Relaxed structures: SnGe3Si

In SnGe3Si, one Ge atom in 18 (site 1 of 6) was replaced by N, P or In. All runs used one cell of 30 atoms, in which the atoms and the lattice relaxed.

SnGe3Si (Cm), relaxed in r2SCAN+D3(BJ)-ATM:
{"group": "Cm", "cell": {"a": 13.538, "b": 4.089, "c": 10.015, "beta": 119.27}, "sites": [["Ge", "2a", 0.1025, 0.5, 0.6515], ["Ge", "2a", 0.1105, 0.5, 0.4125], ["Ge", "2a", 0.2031, 0, 0.7912], ["Ge", "2a", 0.3061, 0.5, 0.4601], ["Ge", "2a", 0.4045, 0, 0.6036], ["Ge", "2a", 0.4834, 0.5, 0.9768], ["Si", "2a", 0.2981, 0.5, 0.2163], ["Si", "2a", 0.395, 0, 0.8378], ["Sn", "2a", 0.1981, 0, 0.0511], ["Sn", "2a", 0.4986, 0.5, 0.2492]]}

N substituting for Ge (site 1 of 6) in SnGe3Si (Cm), 1 in 18, relaxed in r2SCAN:
30
Lattice="-6.6467 5.9537 -0.0519 6.6467 5.9537 0.0519 4.7646 0 -8.8943" pbc="T T T"
Ge 4.869 3.794 -8.673
Ge 4.869 8.113 -8.673
N -1.816 5.954 -7.994
Si 5.46 5.954 -7.539
Si 5.305 1.589 -7.392
Si 5.305 10.318 -7.392
Ge 7.869 5.954 -7.218
Ge 1.024 4.044 -7.112
Ge 1.024 7.864 -7.112
Ge 1.702 1.997 -5.913
Ge 1.702 9.91 -5.913
Ge 1.799 5.954 -5.785
Ge 4.09 1.989 -5.372
Ge 4.251 5.954 -5.399
Ge 4.09 9.919 -5.372
Ge 4.798 3.937 -4.091
Ge -2.045 5.954 -4.069
Ge 4.798 7.97 -4.091
Ge 0.547 2.005 -3.788
Ge 0.547 9.903 -3.788
Ge 0.412 5.954 -3.709
Sn 1.242 3.985 -2.174
Sn 1.242 7.923 -2.174
Sn 7.499 5.954 -2.094
Si 3.801 4.032 -1.911
Si -3.19 5.954 -1.943
Si 3.801 7.875 -1.911
Sn -2.416 3.992 -0.499
Sn 4.876 5.954 -0.483
Sn -2.416 7.916 -0.499

N substituting for Ge (site 1 of 6) in SnGe3Si (Cm), 1 in 18, relaxed in PBEsol:
30
Lattice="-6.6335 5.9392 -0.0398 6.6335 5.9392 0.0398 4.7712 0 -8.885" pbc="T T T"
Ge 4.881 3.781 -8.66
Ge 4.881 8.097 -8.66
N -1.834 5.939 -7.992
Si 5.453 5.939 -7.535
Si 5.298 1.59 -7.399
Si 5.298 10.288 -7.399
Ge 7.852 5.939 -7.215
Ge 1.031 4.042 -7.114
Ge 1.031 7.836 -7.114
Ge 1.703 2 -5.912
Ge 1.703 9.879 -5.912
Ge 1.812 5.939 -5.773
Ge 4.092 1.993 -5.377
Ge 4.263 5.939 -5.393
Ge 4.092 9.886 -5.377
Ge 4.814 3.929 -4.086
Ge -2.043 5.939 -4.07
Ge 4.814 7.949 -4.086
Ge 0.579 1.991 -3.768
Ge 0.579 9.888 -3.768
Ge 0.413 5.939 -3.711
Sn 1.251 3.984 -2.164
Sn 1.251 7.895 -2.164
Sn 7.475 5.939 -2.054
Si -3.19 5.939 -1.951
Si 3.81 4.028 -1.91
Si 3.81 7.851 -1.91
Sn -2.406 3.99 -0.503
Sn 4.842 5.939 -0.456
Sn -2.406 7.888 -0.503

N substituting for Ge (site 1 of 6) in SnGe3Si (Cm), 1 in 18, relaxed in r2SCAN+D3(BJ)-ATM:
30
Lattice="-6.6214 5.9328 -0.0519 6.6214 5.9328 0.0519 4.7461 0 -8.8595" pbc="T T T"
Ge 4.851 3.78 -8.639
Ge 4.851 8.086 -8.639
N -1.811 5.933 -7.968
Si 5.439 5.933 -7.51
Si 5.285 1.588 -7.366
Si 5.285 10.277 -7.366
Ge 7.841 5.933 -7.194
Ge 1.02 4.03 -7.084
Ge 1.02 7.836 -7.084
Ge 1.696 1.99 -5.892
Ge 1.696 9.876 -5.892
Ge 1.792 5.933 -5.76
Ge 4.075 1.984 -5.352
Ge 4.235 5.933 -5.378
Ge 4.075 9.882 -5.352
Ge 4.781 3.924 -4.074
Ge -2.041 5.933 -4.055
Ge 4.781 7.942 -4.074
Ge 0.548 1.995 -3.771
Ge 0.548 9.87 -3.771
Ge 0.407 5.933 -3.693
Sn 1.236 3.971 -2.167
Sn 1.236 7.895 -2.167
Sn 7.466 5.933 -2.076
Si 3.787 4.02 -1.903
Si -3.181 5.933 -1.935
Si 3.787 7.845 -1.903
Sn -2.407 3.977 -0.497
Sn 4.858 5.933 -0.478
Sn -2.407 7.888 -0.497

P substituting for Ge (site 1 of 6) in SnGe3Si (Cm), 1 in 18, relaxed in r2SCAN:
30
Lattice="-6.7694 6.2104 0.0054 6.7694 6.2104 -0.0054 4.9301 0 -8.7145" pbc="T T T"
Ge 5.052 4.132 -8.498
P -1.713 6.21 -8.482
Ge 5.052 8.289 -8.498
Si 5.528 2.03 -7.343
Si 5.56 6.21 -7.32
Si 5.528 10.39 -7.343
Ge 1.133 4.163 -6.893
Ge 7.931 6.21 -6.88
Ge 1.133 8.258 -6.893
Ge 1.798 2.075 -5.676
Ge 1.823 6.21 -5.675
Ge 1.798 10.346 -5.676
Ge 4.254 2.053 -5.283
Ge 4.287 6.21 -5.267
Ge 4.254 10.368 -5.283
Ge 4.898 4.13 -4.04
Ge -1.909 6.21 -4.008
Ge 4.898 8.291 -4.04
Ge 0.536 2.094 -3.564
Ge 0.525 6.21 -3.591
Ge 0.536 10.327 -3.564
Sn 1.264 4.167 -2.156
Sn -5.533 6.21 -2.161
Sn 1.264 8.254 -2.156
Si 3.835 4.13 -1.89
Si 3.835 8.291 -1.89
Si -2.972 6.21 -1.849
Sn 4.361 6.21 -0.451
Sn -2.422 4.14 -0.435
Sn -2.422 8.281 -0.435

P substituting for Ge (site 1 of 6) in SnGe3Si (Cm), 1 in 18, relaxed in PBEsol:
30
Lattice="-6.7671 6.1949 0.0097 6.7671 6.1949 -0.0097 4.934 0 -8.7062" pbc="T T T"
Ge 5.056 4.118 -8.487
P -1.707 6.195 -8.477
Ge 5.056 8.271 -8.487
Si 5.528 2.017 -7.338
Si 5.563 6.195 -7.312
Si 5.528 10.373 -7.338
Ge 1.134 4.155 -6.886
Ge 7.933 6.195 -6.881
Ge 1.134 8.235 -6.886
Ge 1.796 2.072 -5.67
Ge 1.831 6.195 -5.667
Ge 1.796 10.318 -5.67
Ge 4.25 2.047 -5.284
Ge 4.291 6.195 -5.263
Ge 4.25 10.343 -5.284
Ge 4.902 4.116 -4.043
Ge -1.912 6.195 -4.003
Ge 4.902 8.274 -4.043
Ge 0.54 2.093 -3.555
Ge 0.521 6.195 -3.589
Ge 0.54 10.297 -3.555
Sn 1.269 4.162 -2.146
Sn -5.529 6.195 -2.147
Sn 1.269 8.228 -2.146
Si 3.838 4.119 -1.894
Si 3.838 8.271 -1.894
Si -2.969 6.195 -1.841
Sn 4.365 6.195 -0.455
Sn -2.42 4.127 -0.43
Sn -2.42 8.263 -0.43

P substituting for Ge (site 1 of 6) in SnGe3Si (Cm), 1 in 18, relaxed in r2SCAN+D3(BJ)-ATM:
30
Lattice="-6.7451 6.1885 0.0066 6.7451 6.1885 -0.0066 4.9141 0 -8.679" pbc="T T T"
Ge 5.036 4.117 -8.462
Ge 5.036 8.26 -8.462
P -1.704 6.189 -8.446
Si 5.508 2.023 -7.315
Si 5.542 6.189 -7.291
Si 5.508 10.354 -7.315
Ge 1.129 4.148 -6.863
Ge 7.905 6.189 -6.853
Ge 1.129 8.229 -6.863
Ge 1.792 2.068 -5.653
Ge 1.819 6.189 -5.652
Ge 1.792 10.309 -5.653
Ge 4.238 2.046 -5.263
Ge 4.238 10.331 -5.263
Ge 4.272 6.189 -5.246
Ge 4.881 4.115 -4.026
Ge -1.902 6.189 -3.993
Ge 4.881 8.262 -4.026
Ge 0.522 6.189 -3.577
Ge 0.535 2.086 -3.549
Ge 0.535 10.291 -3.549
Sn 1.26 4.153 -2.146
Sn -5.514 6.189 -2.149
Sn 1.26 8.224 -2.146
Si 3.823 4.115 -1.883
Si 3.823 8.262 -1.883
Si -2.961 6.189 -1.841
Sn -2.412 4.125 -0.431
Sn 4.348 6.189 -0.449
Sn -2.412 8.252 -0.431

In substituting for Ge (site 1 of 6) in SnGe3Si (Cm), 1 in 18, relaxed in r2SCAN:
30
Lattice="-6.8272 6.1746 -0.0252 6.8272 6.1746 0.0252 4.9328 0 -8.8122" pbc="T T T"
Ge 5.037 4.149 -8.598
In -1.77 6.175 -8.6
Ge 5.037 8.2 -8.598
Si 5.552 6.175 -7.37
Si 5.597 2.172 -7.327
Si 5.597 10.177 -7.327
Ge 1.142 4.089 -6.981
Ge 7.933 6.175 -6.954
Ge 1.142 8.26 -6.981
Ge 1.855 2.053 -5.759
Ge 1.804 6.175 -5.763
Ge 1.855 10.296 -5.759
Ge 4.308 2.079 -5.285
Ge 4.256 6.175 -5.318
Ge 4.308 10.27 -5.285
Ge -1.863 6.175 -4.078
Ge 4.898 4.139 -4.016
Ge 4.898 8.21 -4.016
Ge 0.514 2.045 -3.693
Ge 0.514 10.304 -3.693
Ge 0.551 6.175 -3.645
Sn -5.544 6.175 -2.291
Sn 1.228 4.086 -2.2
Sn 1.228 8.263 -2.2
Si -2.991 6.175 -1.958
Si 3.78 4.116 -1.885
Si 3.78 8.233 -1.885
Sn -2.454 4.121 -0.468
Sn -2.454 8.228 -0.468
Sn 4.299 6.175 -0.443

In substituting for Ge (site 1 of 6) in SnGe3Si (Cm), 1 in 18, relaxed in PBEsol:
30
Lattice="-6.8134 6.163 -0.0253 6.8134 6.163 0.0253 4.9226 0 -8.7936" pbc="T T T"
Ge 5.026 4.142 -8.58
In -1.764 6.163 -8.578
Ge 5.026 8.184 -8.58
Si 5.54 6.163 -7.353
Si 5.582 2.166 -7.313
Si 5.582 10.16 -7.313
Ge 1.139 4.081 -6.968
Ge 1.139 8.245 -6.968
Ge 7.917 6.163 -6.938
Ge 1.799 6.163 -5.756
Ge 1.855 2.049 -5.749
Ge 1.855 10.277 -5.749
Ge 4.3 2.074 -5.272
Ge 4.244 6.163 -5.307
Ge 4.3 10.252 -5.272
Ge -1.856 6.163 -4.072
Ge 4.885 4.132 -4.009
Ge 4.885 8.194 -4.009
Ge 0.513 2.041 -3.687
Ge 0.513 10.285 -3.687
Ge 0.555 6.163 -3.635
Sn -5.536 6.163 -2.282
Sn 1.226 4.076 -2.193
Sn 1.226 8.25 -2.193
Si -2.986 6.163 -1.956
Si 3.774 4.109 -1.877
Si 3.774 8.217 -1.877
Sn -2.451 4.116 -0.469
Sn -2.451 8.21 -0.469
Sn 4.293 6.163 -0.439

In substituting for Ge (site 1 of 6) in SnGe3Si (Cm), 1 in 18, relaxed in r2SCAN+D3(BJ)-ATM:
30
Lattice="-6.8023 6.152 -0.0251 6.8023 6.152 0.0251 4.9148 0 -8.7812" pbc="T T T"
Ge 5.019 4.134 -8.568
In -1.763 6.152 -8.568
Ge 5.019 8.17 -8.568
Si 5.577 2.164 -7.301
Si 5.532 6.152 -7.344
Si 5.577 10.14 -7.301
Ge 1.139 4.075 -6.956
Ge 1.139 8.229 -6.956
Ge 7.905 6.152 -6.928
Ge 1.849 2.046 -5.739
Ge 1.797 6.152 -5.743
Ge 1.849 10.258 -5.739
Ge 4.292 2.071 -5.266
Ge 4.239 6.152 -5.299
Ge 4.292 10.233 -5.266
Ge -1.856 6.152 -4.065
Ge 4.879 4.124 -4.003
Ge 4.879 8.18 -4.003
Ge 0.511 2.037 -3.681
Ge 0.511 10.267 -3.681
Ge 0.55 6.152 -3.632
Sn -5.526 6.152 -2.282
Sn 1.222 4.07 -2.192
Sn 1.222 8.234 -2.192
Si -2.98 6.152 -1.952
Si 3.767 4.101 -1.878
Si 3.767 8.203 -1.878
Sn -2.445 4.106 -0.466
Sn -2.445 8.197 -0.466
Sn 4.283 6.152 -0.44
